Relaxed structures: RhPt4Al5

One point defect at a time was put into RhPt4Al5: Al vacancy (14-fold site); Al vacancy (8-fold site); N interstitial. The perfect cell has 30 atoms. Its lattice was held, and the atoms relaxed.

A neutral Al vacancy (14-fold site) in RhPt4Al5 (P4/m), 30-atom cell, relaxed in r2SCAN:
29
Lattice="6.7635 0 0 0 6.7635 0 0 0 9.322" pbc="T T T"
Al 0.042 0.051 0
Al 3.983 1.43 0
Al 5.44 3.991 0
Al 2.694 5.324 0
Pt 2.036 0.708 1.548
Pt 0.686 4.736 1.54
Pt 4.743 6.061 1.503
Pt 6.03 1.98 1.582
Rh 3.422 3.412 1.58
Al 1.375 2.734 3.034
Al 4.033 1.375 3.102
Al 5.386 4.026 3.093
Al 2.723 5.424 3.089
Al 0.016 6.728 3.093
Pt 1.981 0.8 4.661
Pt 6.002 1.989 4.661
Rh 3.379 3.399 4.661
Pt 0.764 4.72 4.661
Pt 4.77 6.005 4.661
Al 4.033 1.375 6.22
Al 5.386 4.026 6.229
Al 2.723 5.424 6.233
Al 0.016 6.728 6.229
Al 1.375 2.734 6.288
Pt 6.03 1.98 7.74
Rh 3.422 3.412 7.742
Pt 2.036 0.708 7.774
Pt 0.686 4.736 7.782
Pt 4.743 6.061 7.819

A neutral Al vacancy (14-fold site) in RhPt4Al5 (P4/m), 30-atom cell, relaxed in PBEsol:
29
Lattice="6.748 0 0 0 6.748 0 0 0 9.3078" pbc="T T T"
Al 0.042 0.055 0
Al 3.966 1.434 0
Al 5.43 3.981 0
Al 2.685 5.301 0
Pt 2.03 0.699 1.545
Pt 0.679 4.721 1.535
Pt 4.729 6.057 1.497
Pt 6.023 1.977 1.577
Rh 3.42 3.406 1.579
Al 1.377 2.725 3.024
Al 4.026 1.375 3.097
Al 5.373 4.022 3.091
Al 2.714 5.407 3.085
Al 0.015 6.711 3.088
Pt 1.98 0.787 4.654
Pt 6.006 1.986 4.654
Rh 3.374 3.394 4.654
Pt 0.747 4.696 4.654
Pt 4.75 6.01 4.654
Al 4.026 1.375 6.21
Al 5.373 4.022 6.217
Al 2.714 5.407 6.223
Al 0.015 6.711 6.22
Al 1.377 2.725 6.284
Pt 6.023 1.977 7.73
Rh 3.42 3.406 7.728
Pt 2.03 0.699 7.763
Pt 0.679 4.721 7.773
Pt 4.729 6.057 7.811

A neutral Al vacancy (8-fold site) in RhPt4Al5 (P4/m), 30-atom cell, relaxed in r2SCAN:
{"group": "P4/m", "cell": {"a": 6.763, "c": 9.322}, "sites": [["Al", "2g", 0, 0, 0.327], ["Al", "4j", 0.199, 0.397, 0], ["Al", "8l", 0.1999, 0.4092, 0.3318], ["Pt", "4k", 0.1217, 0.7121, 0.5], ["Pt", "8l", 0.1055, 0.6998, 0.1665], ["Rh", "1d", 0.5, 0.5, 0.5], ["Rh", "2h", 0.5, 0.5, 0.1628]]}

A neutral Al vacancy (8-fold site) in RhPt4Al5 (P4/m), 30-atom cell, relaxed in PBEsol:
{"group": "P4/m", "cell": {"a": 6.748, "c": 9.308}, "sites": [["Al", "2g", 0, 0, 0.3264], ["Al", "4j", 0.1991, 0.3964, 0], ["Al", "8l", 0.2003, 0.4089, 0.3318], ["Pt", "4k", 0.1198, 0.7116, 0.5], ["Pt", "8l", 0.1049, 0.7, 0.1662], ["Rh", "1d", 0.5, 0.5, 0.5], ["Rh", "2h", 0.5, 0.5, 0.1627]]}

A neutral N interstitial in RhPt4Al5 (P4/m), 30-atom cell, relaxed in r2SCAN:
31
Lattice="6.7635 0 0 0 6.7635 0 0 0 9.322" pbc="T T T"
Al 4.024 1.395 0
Al 1.468 2.59 0
N 3.307 3.183 0
Al 5.256 3.952 0
Al 2.714 5.125 0
Al 6.737 6.677 0
Pt 2.011 0.444 1.478
Pt 6.167 1.955 1.516
Pt 0.559 4.599 1.472
Pt 4.71 6.138 1.495
Rh 3.533 3.476 2.001
Al 4.052 1.347 3.111
Al 1.458 2.624 3.071
Al 0.012 6.666 3.078
Al 5.494 4.044 3.207
Al 2.716 5.387 3.176
Pt 1.97 0.642 4.661
Pt 6.158 1.947 4.661
Rh 3.489 3.346 4.661
Pt 0.775 4.569 4.661
Pt 4.753 6.163 4.661
Al 5.494 4.044 6.115
Al 2.716 5.387 6.146
Al 4.052 1.347 6.211
Al 0.012 6.666 6.244
Al 1.458 2.624 6.251
Rh 3.533 3.476 7.321
Pt 2.011 0.444 7.844
Pt 6.167 1.955 7.806
Pt 0.559 4.599 7.85
Pt 4.71 6.138 7.827

A neutral N interstitial in RhPt4Al5 (P4/m), 30-atom cell, relaxed in PBEsol:
31
Lattice="6.748 0 0 0 6.748 0 0 0 9.3078" pbc="T T T"
Al 4.012 1.373 0
Al 1.448 2.575 0
N 3.285 3.155 0
Al 5.251 3.941 0
Al 2.706 5.113 0
Al 6.713 6.66 0
Pt 1.996 0.433 1.476
Pt 6.148 1.951 1.521
Pt 0.561 4.588 1.472
Pt 4.699 6.125 1.5
Rh 3.539 3.485 1.985
Al 4.04 1.353 3.098
Al 1.464 2.617 3.054
Al 0.011 6.646 3.08
Al 5.49 4.041 3.21
Al 2.709 5.38 3.174
Pt 1.964 0.649 4.654
Pt 6.148 1.937 4.654
Rh 3.487 3.343 4.654
Pt 0.787 4.544 4.654
Pt 4.727 6.164 4.654
Al 5.49 4.041 6.097
Al 2.709 5.38 6.134
Al 4.04 1.353 6.21
Al 0.011 6.646 6.228
Al 1.464 2.617 6.254
Rh 3.539 3.485 7.323
Pt 1.996 0.433 7.831
Pt 6.148 1.951 7.787
Pt 0.561 4.588 7.835
Pt 4.699 6.125 7.808
